Relaxed structures: Ca2Pt2In

Films of Ca2Pt2In with (010) faces were cut to different thicknesses. Each has the bulk's composition, and bare surfaces. The in-plane lattice was held at the bulk's, and all atoms relaxed.

The (010) surface of Ca2Pt2In (C2/c), 5.6 Å film, relaxed in r2SCAN:
20
Lattice="8.1385 0.0039 0 -2.5582 9.7756 0 0 0 17.0689" pbc="T T F"
In 4.825 4.891 6.31
Ca 5.013 1.432 6.674
Ca 4.636 8.349 6.674
Pt 6.948 3.533 6.902
Pt 2.701 6.248 6.902
In 2.035 0.001 7.387
Ca 1.884 3.458 7.539
Ca -0.373 6.32 7.539
Pt 7.799 1.283 7.878
Pt 1.851 8.499 7.878
Pt 3.73 1.281 9.19
Pt -2.219 8.497 9.19
Ca 5.953 3.46 9.53
Ca 3.696 6.322 9.53
In 6.104 0.003 9.682
Pt 2.879 3.531 10.167
Pt -1.368 6.246 10.167
Ca 0.944 1.43 10.395
Ca 0.567 8.347 10.395
In 0.756 4.889 10.759

The (010) surface of Ca2Pt2In (C2/c), 5.6 Å film, relaxed in PBEsol:
20
Lattice="8.1132 0.0002 0 -2.5546 9.6637 0 0 0 17.0689" pbc="T T F"
In 4.808 4.832 6.372
Ca 5.005 1.412 6.686
Ca 4.61 8.252 6.686
Pt 6.937 3.491 6.918
Pt 2.678 6.173 6.918
In 2.028 0 7.388
Ca 1.878 3.412 7.55
Ca -0.376 6.251 7.55
Pt -0.331 1.257 7.883
Pt 1.833 8.407 7.883
Pt 3.726 1.257 9.186
Pt 5.889 8.407 9.186
Ca 5.935 3.412 9.519
Ca 3.681 6.252 9.519
In 6.085 0 9.681
Pt 2.881 3.491 10.151
Pt -1.379 6.173 10.151
Ca 0.949 1.412 10.383
Ca 0.554 8.252 10.383
In 0.751 4.832 10.697

The (010) surface of Ca2Pt2In (C2/c), 8.5 Å film, relaxed in r2SCAN:
30
Lattice="8.1385 0.0039 0 -2.5582 9.7756 0 0 0 19.8868" pbc="T T F"
In 4.825 4.891 6.262
Ca 5.003 1.443 6.621
Ca 4.647 8.338 6.621
Pt 6.974 3.555 6.829
Pt 2.676 6.227 6.829
In 2.035 0.001 7.497
Ca 1.902 3.45 7.611
Ca -0.391 6.328 7.611
Pt -0.317 1.263 7.739
Pt 1.828 8.514 7.739
Pt 3.728 1.373 9.243
Pt 5.922 8.408 9.243
In 6.104 0.003 9.442
Ca 6.015 3.452 9.44
Ca 3.634 6.329 9.44
Ca 0.844 1.44 10.447
In 0.756 4.889 10.445
Ca 0.667 8.338 10.447
Pt 3.132 3.518 10.644
Pt -1.621 6.259 10.644
Pt 7.177 3.628 12.148
Pt 2.473 6.153 12.148
Ca 4.958 1.442 12.276
Ca 4.692 8.339 12.276
In 4.825 4.891 12.39
Pt -0.114 1.337 13.058
Pt 1.626 8.441 13.058
Ca 1.857 3.449 13.266
Ca -0.346 6.329 13.266
In 2.035 0.001 13.625

The (010) surface of Ca2Pt2In (C2/c), 8.5 Å film, relaxed in PBEsol:
30
Lattice="8.1132 0.0002 0 -2.5546 9.6637 0 0 0 19.8868" pbc="T T F"
In 4.808 4.832 6.317
Ca 4.997 1.422 6.648
Ca 4.618 8.242 6.648
Pt 6.964 3.513 6.858
Pt 2.652 6.151 6.858
In 2.028 0 7.507
Ca 1.9 3.404 7.633
Ca -0.398 6.26 7.633
Pt -0.313 1.239 7.764
Pt 1.815 8.425 7.764
Pt 3.72 1.352 9.245
Pt 5.895 8.312 9.245
Ca 5.989 3.409 9.441
Ca 3.626 6.255 9.441
In 6.085 0 9.472
Ca 0.847 1.423 10.446
In 0.751 4.832 10.415
Ca 0.656 8.241 10.446
Pt 3.115 3.48 10.642
Pt -1.613 6.184 10.642
Pt 7.149 3.593 12.123
Pt 2.466 6.071 12.123
Ca 4.936 1.428 12.254
Ca 4.68 8.236 12.254
In 4.808 4.832 12.38
Pt -0.128 1.319 13.029
Pt 1.63 8.345 13.029
Ca 1.839 3.41 13.239
Ca -0.337 6.254 13.239
In 2.028 0 13.569

The (010) surface of Ca2Pt2In (C2/c), 11.3 Å film, relaxed in r2SCAN:
40
Lattice="8.1385 0.0039 0 -2.5582 9.7756 0 0 0 22.7046" pbc="T T F"
In 4.825 4.891 6.242
Ca 5.008 1.444 6.614
Ca 4.642 8.337 6.614
Pt 6.981 3.548 6.797
Pt 2.668 6.234 6.797
In 2.035 0.001 7.493
Ca 1.893 3.452 7.596
Ca -0.382 6.325 7.596
Pt -0.319 1.262 7.751
Pt 1.83 8.515 7.751
Pt 3.714 1.369 9.206
Pt 5.936 8.412 9.206
Ca 6.024 3.446 9.401
Ca 3.626 6.335 9.401
In 6.104 0.003 9.455
Ca 0.825 1.453 10.494
Pt 3.098 3.556 10.517
In 0.756 4.889 10.505
Pt -1.587 6.222 10.517
Ca 0.686 8.325 10.494
Ca 4.894 1.454 12.211
Pt 7.167 3.558 12.188
In 4.825 4.891 12.199
Pt 2.482 6.224 12.188
Ca 4.756 8.327 12.211
In 2.035 0.001 13.249
Ca 1.954 3.444 13.304
Ca -0.443 6.333 13.304
Pt -0.355 1.368 13.498
Pt 1.866 8.41 13.498
Pt 3.75 1.264 14.953
Pt 5.899 8.517 14.953
Ca 5.963 3.454 15.109
Ca 3.687 6.327 15.109
In 6.104 0.003 15.212
Pt 2.912 3.546 15.907
Pt -1.401 6.232 15.907
Ca 0.939 1.442 16.09
Ca 0.572 8.335 16.09
In 0.756 4.889 16.463

The (010) surface of Ca2Pt2In (C2/c), 11.3 Å film, relaxed in PBEsol:
40
Lattice="8.1132 0.0002 0 -2.5546 9.6637 0 0 0 22.7046" pbc="T T F"
In 4.808 4.832 6.312
Ca 5.001 1.424 6.655
Ca 4.614 8.24 6.655
Pt 6.969 3.506 6.84
Pt 2.646 6.158 6.84
In 2.028 0 7.516
Ca 1.892 3.409 7.635
Ca -0.39 6.255 7.635
Pt -0.313 1.24 7.786
Pt 1.815 8.424 7.786
Pt 3.705 1.346 9.226
Pt 5.91 8.318 9.226
Ca 5.996 3.403 9.419
Ca 3.619 6.261 9.419
In 6.085 0 9.488
Ca 0.821 1.438 10.503
Pt 3.086 3.517 10.531
In 0.751 4.832 10.489
Pt -1.584 6.147 10.531
Ca 0.681 8.226 10.503
Ca 4.878 1.438 12.202
Pt 7.143 3.517 12.174
In 4.808 4.832 12.216
Pt 2.472 6.147 12.174
Ca 4.738 8.226 12.202
In 2.028 0 13.217
Ca 1.94 3.403 13.286
Ca -0.438 6.261 13.286
Pt -0.351 1.346 13.479
Pt 1.853 8.318 13.479
Pt 3.744 1.24 14.918
Pt 5.871 8.424 14.918
Ca 5.949 3.409 15.07
Ca 3.666 6.255 15.07
In 6.085 0 15.189
Pt 2.912 3.506 15.865
Pt -1.41 6.158 15.865
Ca 0.944 1.424 16.05
Ca 0.558 8.24 16.05
In 0.751 4.832 16.393
